Relaxed structures: GaAl3O6

Biaxial strain was applied to GaAl3O6 in the (001) plane. Positive strain is tensile. Indices refer to the conventional cell of the ordered crystal (Cm). The atoms and the rest of the lattice relaxed, so that the only stress is the imposed one.

GaAl3O6 (Cm), -1.5% biaxial strain in the (001) plane, relaxed in PBEsol (VASP):
{"group": "Cm", "cell": {"a": 11.775, "b": 2.916, "c": 5.733, "beta": 103.77}, "sites": [["Al", "2a", 0.0968, 0, 0.8016], ["Al", "2a", 0.1569, 0.5, 0.3161], ["Al", "2a", 0.4086, 0.5, 0.2029], ["Ga", "2a", 0.3434, 0, 0.6824], ["O", "2a", 0.0111, 0.5, 0.7495], ["O", "2a", 0.1623, 0, 0.112], ["O", "2a", 0.1685, 0, 0.5572], ["O", "2a", 0.3258, 0.5, 0.4277], ["O", "2a", 0.3326, 0.5, 0.8974], ["O", "2a", 0.4938, 0, 0.2531]]}

GaAl3O6 (Cm), -0.75% biaxial strain in the (001) plane, relaxed in PBEsol (VASP):
{"group": "Cm", "cell": {"a": 11.865, "b": 2.938, "c": 5.705, "beta": 103.74}, "sites": [["Al", "2a", 0.0946, 0, 0.7996], ["Al", "2a", 0.157, 0.5, 0.3154], ["Al", "2a", 0.4105, 0.5, 0.205], ["Ga", "2a", 0.3431, 0, 0.6831], ["O", "2a", 0.0104, 0.5, 0.7476], ["O", "2a", 0.1607, 0, 0.1109], ["O", "2a", 0.1691, 0, 0.5588], ["O", "2a", 0.3252, 0.5, 0.4262], ["O", "2a", 0.3349, 0.5, 0.8984], ["O", "2a", 0.4945, 0, 0.2551]]}

GaAl3O6 (Cm), +0.75% biaxial strain in the (001) plane, relaxed in PBEsol (VASP):
{"group": "Cm", "cell": {"a": 12.044, "b": 2.983, "c": 5.66, "beta": 103.86}, "sites": [["Al", "2a", 0.0867, 0, 0.7912], ["Al", "2a", 0.343, 0, 0.6857], ["Al", "2a", 0.4087, 0.5, 0.2041], ["Ga", "2a", 0.1572, 0.5, 0.3159], ["O", "2a", 0.0048, 0.5, 0.742], ["O", "2a", 0.1612, 0, 0.1005], ["O", "2a", 0.1758, 0, 0.5762], ["O", "2a", 0.3299, 0.5, 0.4385], ["O", "2a", 0.3422, 0.5, 0.8905], ["O", "2a", 0.4905, 0, 0.2555]]}

GaAl3O6 (Cm), +1.5% biaxial strain in the (001) plane, relaxed in PBEsol (VASP):
{"group": "Cm", "cell": {"a": 12.134, "b": 3.005, "c": 5.641, "beta": 103.95}, "sites": [["Al", "2a", 0.09, 0, 0.7946], ["Al", "2a", 0.1569, 0.5, 0.314], ["Al", "2a", 0.4144, 0.5, 0.2103], ["Ga", "2a", 0.3428, 0, 0.6844], ["O", "2a", 0.0092, 0.5, 0.7436], ["O", "2a", 0.1566, 0, 0.1093], ["O", "2a", 0.1705, 0, 0.5629], ["O", "2a", 0.3238, 0.5, 0.4226], ["O", "2a", 0.3404, 0.5, 0.8995], ["O", "2a", 0.4954, 0, 0.2589]]}

GaAl3O6 (Cm), +1.5% biaxial strain in the (001) plane, other dimensions held, relaxed in PBEsol (VASP):
{"group": "Cm", "cell": {"a": 12.134, "b": 3.005, "c": 5.686, "beta": 103.99}, "sites": [["Al", "2a", 0.0907, 0, 0.7955], ["Al", "2a", 0.1566, 0.5, 0.3144], ["Al", "2a", 0.4137, 0.5, 0.2093], ["Ga", "2a", 0.3431, 0, 0.6839], ["O", "2a", 0.0098, 0.5, 0.7438], ["O", "2a", 0.1562, 0, 0.1098], ["O", "2a", 0.1705, 0, 0.563], ["O", "2a", 0.3238, 0.5, 0.4226], ["O", "2a", 0.3408, 0.5, 0.8989], ["O", "2a", 0.4949, 0, 0.2588]]}
